Relaxed structures: TaNbO5

Biaxial strain was applied to TaNbO5 in the (100) plane. Positive strain is tensile. Indices refer to the conventional cell of the ordered crystal (P2/m). The atoms and the rest of the lattice relaxed, so that the only stress is the imposed one.

TaNbO5 (P2/m), -0.5% biaxial strain in the (100) plane, relaxed in PBEsol (VASP):
{"group": "P2/m", "cell": {"a": 5.679, "b": 3.541, "c": 11.924, "beta": 90.04}, "sites": [["Nb", "2n", 0.1613, 0.5, 0.1408], ["O", "1b", 0, 0.5, 0], ["O", "1h", 0.5, 0.5, 0.5], ["O", "2m", 0.2207, 0, 0.6118], ["O", "2m", 0.2751, 0, 0.1122], ["O", "2n", 0.0883, 0.5, 0.7656], ["O", "2n", 0.4117, 0.5, 0.2651], ["Ta", "2n", 0.3369, 0.5, 0.6406]]}

TaNbO5 (P2/m), -1% biaxial strain in the (100) plane, relaxed in PBEsol (VASP):
{"group": "P2/m", "cell": {"a": 5.679, "b": 3.523, "c": 11.864, "beta": 90.01}, "sites": [["Nb", "2n", 0.1669, 0.5, 0.1399], ["O", "1b", 0, 0.5, 0], ["O", "1h", 0.5, 0.5, 0.5], ["O", "2m", 0.2139, 0, 0.6094], ["O", "2m", 0.2821, 0, 0.1097], ["O", "2n", 0.0802, 0.5, 0.7643], ["O", "2n", 0.4198, 0.5, 0.2638], ["Ta", "2n", 0.3314, 0.5, 0.6399]]}

TaNbO5 (P2/m), -1.5% biaxial strain in the (100) plane, relaxed in PBEsol (VASP):
{"group": "P2/m", "cell": {"a": 5.68, "b": 3.505, "c": 11.804, "beta": 90.01}, "sites": [["Nb", "2n", 0.1719, 0.5, 0.1392], ["O", "1b", 0, 0.5, 0], ["O", "1h", 0.5, 0.5, 0.5], ["O", "2m", 0.2077, 0, 0.6071], ["O", "2m", 0.2884, 0, 0.1074], ["O", "2n", 0.0732, 0.5, 0.7633], ["O", "2n", 0.4267, 0.5, 0.2627], ["Ta", "2n", 0.3265, 0.5, 0.6392]]}

TaNbO5 (P2/m), -1.5% biaxial strain in the (100) plane, other dimensions held, relaxed in PBEsol (VASP):
{"group": "P2/m", "cell": {"a": 5.681, "b": 3.505, "c": 11.804, "beta": 90.06}, "sites": [["Nb", "2n", 0.1714, 0.5, 0.1394], ["O", "1b", 0, 0.5, 0], ["O", "1h", 0.5, 0.5, 0.5], ["O", "2m", 0.2077, 0, 0.607], ["O", "2m", 0.288, 0, 0.1077], ["O", "2n", 0.0738, 0.5, 0.7633], ["O", "2n", 0.4264, 0.5, 0.2629], ["Ta", "2n", 0.3266, 0.5, 0.6391]]}
